Relaxed structures: HfMn4Al

In HfMn4Al, one Mn atom in 16 was replaced by Fe or Zn. All runs used one cell of 24 atoms, in which the atoms and the lattice relaxed.

HfMn4Al (F-43m), spin-polarized, relaxed in r2SCAN (VASP):
{"group": "F-43m", "cell": {"a": 6.784}, "sites": [["Al", "4d", 0.25, 0.25, 0.75], ["Hf", "4a", 0, 0, 0], ["Mn", "16e", 0.1239, 0.1239, 0.3761]]}

Fe substituting for Mn in HfMn4Al (F-43m), 1 in 16, spin-polarized, relaxed in r2SCAN (VASP) (doubtful):
{"group": "R3m", "cell": {"a": 9.928, "c": 12.022}, "sites": [["Al", "3a", 0, 0, 0.7505], ["Al", "9b", 0.0016, 0.5008, 0.7498], ["Fe", "3a", 0, 0, 0.374], ["Hf", "3a", 0, 0, 0.9999], ["Hf", "9b", 0.1677, 0.3354, 0.3329], ["Mn", "9b", 0.0008, 0.5004, 0.3762], ["Mn", "9b", 0.0839, 0.1679, 0.5384], ["Mn", "9b", 0.1704, 0.0852, 0.2126], ["Mn", "18c", 0.0006, 0.2524, 0.8743]]}

Fe substituting for Mn in HfMn4Al (F-43m), 1 in 16, spin-polarized, relaxed in PBEsol (VASP):
{"group": "R3m", "cell": {"a": 9.462, "c": 11.727}, "sites": [["Al", "3a", 0, 0, 0.2499], ["Al", "9b", 0.1667, 0.3334, 0.5826], ["Fe", "3a", 0, 0, 0.6238], ["Hf", "3a", 0, 0, 0.0009], ["Hf", "9b", 0.1673, 0.3346, 0.3334], ["Mn", "9b", 0.0834, 0.1669, 0.7932], ["Mn", "9b", 0.165, 0.0825, 0.458], ["Mn", "9b", 0.1668, 0.3336, 0.957], ["Mn", "18c", 0.084, 0.4158, 0.7922]]}

Zn substituting for Mn in HfMn4Al (F-43m), 1 in 16, spin-polarized, relaxed in r2SCAN (VASP):
{"group": "R3m", "cell": {"a": 10.327, "c": 12.467}, "sites": [["Al", "3a", 0, 0, 0.7491], ["Al", "9b", 0.0075, 0.5038, 0.7499], ["Hf", "3a", 0, 0, 0.0027], ["Hf", "9b", 0.1685, 0.337, 0.3316], ["Mn", "9b", 0.0048, 0.5024, 0.3743], ["Mn", "9b", 0.0845, 0.169, 0.5369], ["Mn", "9b", 0.1661, 0.0831, 0.2109], ["Mn", "18c", 0.0844, 0.4163, 0.5441], ["Zn", "3a", 0, 0, 0.3732]]}

Zn substituting for Mn in HfMn4Al (F-43m), 1 in 16, spin-polarized, relaxed in PBEsol (VASP):
{"group": "R3m", "cell": {"a": 9.455, "c": 11.852}, "sites": [["Al", "3a", 0, 0, 0.248], ["Al", "9b", 0.1688, 0.3376, 0.5813], ["Hf", "3a", 0, 0, 0.0032], ["Hf", "9b", 0.0001, 0.5, 0.0006], ["Mn", "9b", 0.0829, 0.1658, 0.7971], ["Mn", "9b", 0.1672, 0.3345, 0.9572], ["Mn", "9b", 0.1677, 0.0838, 0.4533], ["Mn", "18c", 0.0839, 0.4151, 0.7927], ["Zn", "3a", 0, 0, 0.6241]]}
